Relaxed structures: Ta8Nb

One point defect at a time was put into Ta8Nb: Nb-on-Ta antisite (next to 8 Ta); O interstitial. The perfect cell has 27 atoms. Its lattice was held, and the atoms relaxed.

A neutral Nb-on-Ta antisite (next to 8 Ta) in Ta8Nb (I4/mmm), 27-atom cell, relaxed in r2SCAN:
{"group": "Imm2", "cell": {"a": 9.915, "b": 9.918, "c": 9.915}, "sites": [["Nb", "2b", 0, 0.5, 0.3337], ["Nb", "2b", 0, 0.5, 0.9978], ["Nb", "4d", 0, 0.1675, 0.0009], ["Ta", "2b", 0, 0.5, 0.6686], ["Ta", "4c", 0.1638, 0, 0.8337], ["Ta", "4c", 0.1671, 0, 0.5011], ["Ta", "4c", 0.1674, 0, 0.1653], ["Ta", "4d", 0, 0.164, 0.334], ["Ta", "4d", 0, 0.1677, 0.665], ["Ta", "8e", 0.1652, 0.3341, 0.4993], ["Ta", "8e", 0.1659, 0.3338, 0.1671], ["Ta", "8e", 0.1675, 0.3323, 0.8336]]}

A neutral Nb-on-Ta antisite (next to 8 Ta) in Ta8Nb (I4/mmm), 27-atom cell, relaxed in PBEsol:
{"group": "Imm2", "cell": {"a": 9.842, "b": 9.843, "c": 9.843}, "sites": [["Nb", "2b", 0, 0.5, 0.333], ["Nb", "2b", 0, 0.5, 0.6684], ["Nb", "4c", 0.1673, 0, 0.166], ["Ta", "2b", 0, 0.5, 0.9986], ["Ta", "4c", 0.1646, 0, 0.8328], ["Ta", "4c", 0.1675, 0, 0.5013], ["Ta", "4d", 0, 0.1643, 0.333], ["Ta", "4d", 0, 0.1669, 0.6659], ["Ta", "4d", 0, 0.1671, 0.0011], ["Ta", "8e", 0.1661, 0.3345, 0.1673], ["Ta", "8e", 0.1662, 0.3342, 0.4998], ["Ta", "8e", 0.1674, 0.3329, 0.833]]}

A neutral O interstitial in Ta8Nb (I4/mmm), 27-atom cell, relaxed in r2SCAN:
{"group": "Fmm2", "cell": {"a": 9.918, "b": 14.022, "c": 14.022}, "sites": [["Nb", "4a", 0, 0, 0.3249], ["Nb", "8d", 0.1629, 0, 0.834], ["O", "4a", 0, 0, 0.1627], ["Ta", "4a", 0, 0, 0.0016], ["Ta", "4a", 0, 0, 0.6638], ["Ta", "8c", 0, 0.1609, 0.1634], ["Ta", "8c", 0, 0.1668, 0.8313], ["Ta", "8c", 0, 0.1676, 0.4963], ["Ta", "8d", 0.1617, 0, 0.4927], ["Ta", "8d", 0.204, 0, 0.164], ["Ta", "16e", 0.161, 0.1713, 0.6635], ["Ta", "16e", 0.1675, 0.1675, 0.9974], ["Ta", "16e", 0.1678, 0.167, 0.3308]]}

A neutral O interstitial in Ta8Nb (I4/mmm), 27-atom cell, relaxed in PBEsol:
{"group": "Fmm2", "cell": {"a": 9.842, "b": 13.92, "c": 13.92}, "sites": [["Nb", "4a", 0, 0, 0.3255], ["Nb", "8d", 0.1627, 0, 0.834], ["O", "4a", 0, 0, 0.1629], ["Ta", "4a", 0, 0, 0.001], ["Ta", "4a", 0, 0, 0.6638], ["Ta", "8c", 0, 0.1614, 0.1634], ["Ta", "8c", 0, 0.1666, 0.8312], ["Ta", "8c", 0, 0.1675, 0.4964], ["Ta", "8d", 0.1617, 0, 0.4926], ["Ta", "8d", 0.2042, 0, 0.1641], ["Ta", "16e", 0.1611, 0.1713, 0.6636], ["Ta", "16e", 0.1677, 0.1675, 0.9971], ["Ta", "16e", 0.1679, 0.167, 0.3309]]}
